Relaxed structures: Pb2TiSnO6

Hydrostatic pressure was applied to Pb2TiSnO6. The atoms and the lattice relaxed at each pressure.

Pb2TiSnO6 (P4/mmm), at 3 GPa, relaxed in PBE (VASP):
{"group": "P4/mmm", "cell": {"a": 4.035, "c": 8.014}, "sites": [["O", "2e", 0, 0.5, 0.5], ["O", "2f", 0, 0.5, 0], ["O", "2h", 0.5, 0.5, 0.2405], ["Pb", "2g", 0, 0, 0.2399], ["Sn", "1d", 0.5, 0.5, 0.5], ["Ti", "1c", 0.5, 0.5, 0]]}

Pb2TiSnO6 (P4/mmm), at 6 GPa, relaxed in PBE (VASP):
{"group": "P4/mmm", "cell": {"a": 4.012, "c": 7.972}, "sites": [["O", "2e", 0, 0.5, 0.5], ["O", "2f", 0, 0.5, 0], ["O", "2h", 0.5, 0.5, 0.2407], ["Pb", "2g", 0, 0, 0.2403], ["Sn", "1d", 0.5, 0.5, 0.5], ["Ti", "1c", 0.5, 0.5, 0]]}

Pb2TiSnO6 (P4/mmm), at 9 GPa, relaxed in PBE (VASP):
{"group": "P4/mmm", "cell": {"a": 3.991, "c": 7.932}, "sites": [["O", "2e", 0, 0.5, 0.5], ["O", "2f", 0, 0.5, 0], ["O", "2h", 0.5, 0.5, 0.2409], ["Pb", "2g", 0, 0, 0.2405], ["Sn", "1d", 0.5, 0.5, 0.5], ["Ti", "1c", 0.5, 0.5, 0]]}
